Relaxed structures: KCP

In KCP, every K atom was replaced by Na or Cs. Each began in the structure of KCP, and the atoms and the lattice relaxed within its symmetry.

KCP (Cc), relaxed in LAK (VASP):
{"group": "Cc", "cell": {"a": 8.212, "b": 4.613, "c": 9.451, "beta": 99.98}, "sites": [["C", "4a", 0.299, 0.1582, 0.8213], ["K", "4a", 0.4914, 0.3329, 0.4661], ["P", "4a", 0.2051, 0.3475, 0.692]]}

KCP (Cc), relaxed in TM (VASP):
{"group": "Cc", "cell": {"a": 8.162, "b": 4.55, "c": 9.219, "beta": 99.01}, "sites": [["C", "4a", 0.3006, 0.1459, 0.8152], ["K", "4a", 0.4922, 0.3492, 0.4683], ["P", "4a", 0.2027, 0.3629, 0.6959]]}

KCP (Cc), relaxed in HSE06 (VASP):
{"group": "Cc", "cell": {"a": 8.407, "b": 4.75, "c": 9.795, "beta": 101.4}, "sites": [["C", "4a", 0.297, 0.174, 0.8293], ["K", "4a", 0.4885, 0.3115, 0.4574], ["P", "4a", 0.2099, 0.3307, 0.6927]]}

KCP (Cc), relaxed in HISS+SOC (our DFT code):
{"group": "Cc", "cell": {"a": 8.382, "b": 4.717, "c": 9.606, "beta": 101.0}, "sites": [["C", "4a", 0.2989, 0.1664, 0.8249], ["K", "4a", 0.4888, 0.3175, 0.4604], ["P", "4a", 0.2078, 0.3386, 0.6941]]}

KCP (Cc), relaxed in LDA (CP2K):
{"group": "Cc", "cell": {"a": 7.989, "b": 4.335, "c": 8.929, "beta": 98.31}, "sites": [["C", "4a", 0.3043, 0.134, 0.8109], ["K", "4a", 0.4905, 0.3549, 0.4701], ["P", "4a", 0.2007, 0.371, 0.6984]]}

NaCP (Cc), relaxed in PBEsol (our DFT code):
{"group": "Cc", "cell": {"a": 7.352, "b": 4.096, "c": 8.427, "beta": 98.71}, "sites": [["C", "4a", 0.3092, 0.1251, 0.818], ["Na", "4a", 0.489, 0.3485, 0.4609], ["P", "4a", 0.1973, 0.3861, 0.7005]]}

NaCP (Cc), relaxed in PBEsol+D3(BJ) (VASP):
{"group": "Cc", "cell": {"a": 7.13, "b": 4.015, "c": 8.069, "beta": 98.59}, "sites": [["C", "4a", 0.3111, 0.0908, 0.8003], ["Na", "4a", 0.4912, 0.3709, 0.4741], ["P", "4a", 0.1931, 0.3925, 0.705]]}

NaCP (Cc), relaxed in HSE06 (VASP):
{"group": "Cc", "cell": {"a": 7.614, "b": 4.254, "c": 9.007, "beta": 99.8}, "sites": [["C", "4a", 0.3052, 0.1737, 0.8366], ["Na", "4a", 0.4838, 0.3003, 0.445], ["P", "4a", 0.2065, 0.3668, 0.6977]]}

NaCP (Cc), relaxed in LDA (CP2K):
{"group": "Cc", "cell": {"a": 7.165, "b": 4.095, "c": 8.111, "beta": 99.48}, "sites": [["C", "4a", 0.3106, 0.1147, 0.8176], ["Na", "4a", 0.4889, 0.3447, 0.4636], ["P", "4a", 0.196, 0.3778, 0.6982]]}

CsCP (R3m), relaxed in PBEsol (our DFT code):
{"group": "R3m", "cell": {"a": 5.116, "c": 15.567}, "sites": [["C", "3a", 0, 0, 0.6915], ["Cs", "3a", 0, 0, 0.2807], ["P", "3a", 0, 0, 0.7939]]}

CsCP (R3m), relaxed in LDA (GPAW):
{"group": "R3m", "cell": {"a": 4.995, "c": 14.971}, "sites": [["C", "3a", 0, 0, 0.5617], ["Cs", "3a", 0, 0, 0.9737], ["P", "3a", 0, 0, 0.4556]]}

CsCP (R3m), relaxed in PBEsol+D3(BJ) (VASP):
{"group": "R3m", "cell": {"a": 5.002, "c": 15.223}, "sites": [["C", "3a", 0, 0, 0.6914], ["Cs", "3a", 0, 0, 0.2785], ["P", "3a", 0, 0, 0.7961]]}

CsCP (R3m), relaxed in LAK (VASP):
{"group": "R3m", "cell": {"a": 5.226, "c": 15.359}, "sites": [["C", "3a", 0, 0, 0.6922], ["Cs", "3a", 0, 0, 0.2782], ["P", "3a", 0, 0, 0.7957]]}

CsCP (R3m), relaxed in TM (VASP):
{"group": "R3m", "cell": {"a": 5.21, "c": 15.134}, "sites": [["C", "3a", 0, 0, 0.5624], ["Cs", "3a", 0, 0, 0.9715], ["P", "3a", 0, 0, 0.457]]}

CsCP (R3m), relaxed in HSE06 (VASP):
{"group": "R3m", "cell": {"a": 5.264, "c": 15.913}, "sites": [["C", "3a", 0, 0, 0.5602], ["Cs", "3a", 0, 0, 0.9699], ["P", "3a", 0, 0, 0.4609]]}

CsCP (R3m), relaxed in HISS+SOC (our DFT code):
{"group": "R3m", "cell": {"a": 5.232, "c": 15.759}, "sites": [["C", "3a", 0, 0, 0.6921], ["Cs", "3a", 0, 0, 0.2825], ["P", "3a", 0, 0, 0.7916]]}
